Relaxed structures: HgIn2

Films of HgIn2 with (100) faces were cut to different thicknesses. Each has the bulk's composition, and bare surfaces. The in-plane lattice was held at the bulk's, and all atoms relaxed.

HgIn2 (I4/mmm), relaxed in PBEsol (Quantum ESPRESSO):
{"group": "I4/mmm", "cell": {"a": 3.419, "c": 12.591}, "sites": [["Hg", "2a", 0, 0, 0], ["In", "4e", 0, 0, 0.3381]]}

The (100) surface of HgIn2 (I4/mmm), 3.4 Å film, relaxed in PBEsol (Quantum ESPRESSO):
6
Lattice="12.5877 0 0 0 3.4197 0 0 0 14.7122" pbc="T T F"
Hg 6.294 1.71 5.862
In 1.883 1.71 7.346
In 10.705 1.71 7.346
In 4.411 0 7.366
In 8.177 0 7.366
Hg 0 0 8.851

The (100) surface of HgIn2 (I4/mmm), 5.1 Å film, relaxed in PBEsol (Quantum ESPRESSO):
9
Lattice="12.5877 0 0 0 3.4197 0 0 0 16.4244" pbc="T T F"
In 1.928 1.71 6.431
In 10.66 1.71 6.431
Hg 6.294 1.71 6.702
Hg 0 0 8.212
In 3.971 0 8.212
In 8.616 0 8.212
Hg 6.294 1.71 9.722
In 1.928 1.71 9.993
In 10.66 1.71 9.993

The (100) surface of HgIn2 (I4/mmm), 6.8 Å film, relaxed in PBEsol (Quantum ESPRESSO):
12
Lattice="12.5877 0 0 0 3.4197 0 0 0 18.1366" pbc="T T F"
In 3.444 1.71 6.3
In 9.144 1.71 6.3
Hg 0 0 7.108
Hg 6.294 1.71 7.093
In 1.793 1.71 9.02
In 10.794 1.71 9.02
In 4.5 0 9.117
In 8.087 0 9.117
Hg 0 0 11.044
Hg 6.294 1.71 11.028
In 2.85 0 11.837
In 9.738 0 11.837

The (100) surface of HgIn2 (I4/mmm), 8.6 Å film, relaxed in PBEsol (Quantum ESPRESSO):
15
Lattice="12.5877 0 0 0 3.4197 0 0 0 19.8489" pbc="T T F"
Hg 6.294 1.71 6.475
In 2.137 1.71 6.564
In 10.451 1.71 6.564
Hg 0 0 8.018
In 4.27 0 8.23
In 8.317 0 8.23
In 1.893 1.71 9.924
Hg 6.294 1.71 9.924
In 10.695 1.71 9.924
In 4.27 0 11.619
In 8.317 0 11.619
Hg 0 0 11.831
In 2.137 1.71 13.284
In 10.451 1.71 13.284
Hg 6.294 1.71 13.374
